Pb2SnTi3O9 (P-3m1)

The starting structure is that of PbTiO3 (Pm-3m), with 1/3 of the Pb replaced by Sn in one ordered arrangement.

The geometry is from r2SCAN (our DFT code, 500 eV cutoff) under symmetry constraints. Single-point runs followed with the hybrid HSEsol (our DFT code). Values from PBEsol (our DFT code) follow a separate relaxation.

Computing times, on virtual CPUs of a shared Intel Xeon (Granite Rapids) server
Method | k-points | One run
r2SCAN (our DFT code) | 7×7×5 | 2 min on 1 CPU
r2SCAN (VASP) | 7×7×5 | not given
PBEsol (our DFT code) | 7×7×5 | 1.8 min on 1 CPU
r2SCAN+rVV10 (our DFT code) | 7×7×5 | 76 s on 1 CPU
HSEsol (our DFT code) | 4×4×3 | 81 s on 4 CPUs
One run is the wall time to compute the 15-atom cell from scratch, at fixed geometry with those k-points, plus any analysis of its bands, orbitals and charges, which differs between methods.

A machine-learned potential finds that this structure, once disturbed, distorts and gains at least 63 meV per atom. The HSEsol k-mesh misses a band edge, which was reached by a step of 0.17 eV along the r2SCAN bands. Spin-orbit coupling is left out of the properties listed below, though the crystal holds Pb.

The crystal is trigonal (P-3m1). Its primitive cell in extended XYZ format, in Å:
15
Lattice="5.5561 0 0 -2.778 4.8117 0 0 0 6.8042" pbc="T T T"
O 1.384 0.799 1.142
O 2.778 3.213 1.142
O 1.389 2.406 3.402
O 1.394 4.012 5.662
O 0 1.599 5.662
O 4.172 0.799 1.142
O -1.389 2.406 3.402
O 2.778 0 3.402
O -1.394 4.012 5.662
Ti 2.778 1.604 2.261
Ti 0 0 0
Ti 0 3.208 4.543
Sn 0 0 3.402
Pb 0 3.208 1.161
Pb 2.778 1.604 5.643

Method | Band gap (eV) | Formation energy (eV/atom) | Volume per atom (Å³) | Bulk modulus (GPa)
r2SCAN | 1.62 | −2.463 | 12.13 | n/a
HSEsol | 2.39 | n/a | n/a | n/a
PBEsol | 1.31 | −2.338 | 11.98 | 191

In r2SCAN the gap is nearly direct; the valence edge is mainly O p and Sn s; the conduction edge is mainly Ti d.

At 0 K, PBEsol finds it unstable, with imaginary vibration at the zone centre (down to 169i cm⁻¹).